Computed properties of LiH3N3C3Se3Cl (R3m)

LiH3N3C3Se3Cl was derived from LiH3N3C3O3Cl (R3m) by replacing O by Se.

We optimised the atoms and lattice with plane-wave PBEsol in VASP, keeping the symmetry. For comparison we relaxed it with the hybrid HSE06 (VASP).

Computing times, on virtual CPUs of a shared Intel Xeon server
Method | k-points | One run
PBEsol (VASP) | 5×5×5 | 2.1 min on 1 CPU
r2SCAN (VASP) | 5×5×5 | 4.7 min on 1 CPU
PBEsol0 (VASP) | 3×3×3 | 4.6 min on 12 CPUs
HSE06 (VASP) | 3×3×3 | 3.4 min on 12 CPUs
One run is the wall time to compute the 14-atom cell from scratch, at fixed geometry with those k-points, plus any analysis of its bands, orbitals and charges, which differs between methods. Semilocal runs correct the energies, forces and stresses of PBEsol0 (VASP) and HSE06 (VASP) for a coarse k-mesh, and a single run's time leaves them out.

An atom moved by 1.0 Å as the cell relaxed, so its bonds may not be those that it was built with. A machine-learned potential finds that this structure, once disturbed, distorts and gains at least 45 meV per atom. The formation energy's elemental references include diamond-cubic C. The HSE06 k-mesh is coarse, which can put its gap about 0.05 eV off.

Property | PBEsol | HSE06
Band gap (eV) | 0.84 | 2.08
Formation energy (eV/atom) | −0.142 | −0.142
Volume per atom (Å³) | 17.91 | 19.09
Harmonic-mean hole mass (m_e) | 1.02 | 1.09

In PBEsol the gap is indirect; the valence edge is mainly Se p; the conduction edge is mainly C p and N p. The hybrid PBEsol0 in the program VASP disagrees on the band gap, giving 2.65 eV. LDA in the program GPAW disagrees on the volume per atom, giving 16.53 Å³. OFR2 in the program VASP has no result, as it failed a test of convergence.

At 0 K, PBEsol finds it unstable, with imaginary vibration at the zone centre (down to 69i cm⁻¹).

The crystal is trigonal (R3m). Its primitive cell in POSCAR format:
LiH3N3C3Se3Cl
1.0
4.4629 2.5767 3.6347
-4.4629 2.5767 3.6347
0 -5.1533 3.6347
H Li C N Se Cl
3 1 3 3 3 1
Direct
0.4469 0.9056 0.4469
0.4469 0.4469 0.9056
0.9056 0.4469 0.4469
0.0911 0.0911 0.0911
0.6867 0.4158 0.6867
0.6867 0.6867 0.4158
0.4158 0.6867 0.6867
0.5144 0.7726 0.5144
0.5144 0.5144 0.7726
0.7726 0.5144 0.5144
0.7825 0.1649 0.7825
0.7825 0.7825 0.1649
0.1649 0.7825 0.7825
0.2899 0.2899 0.2899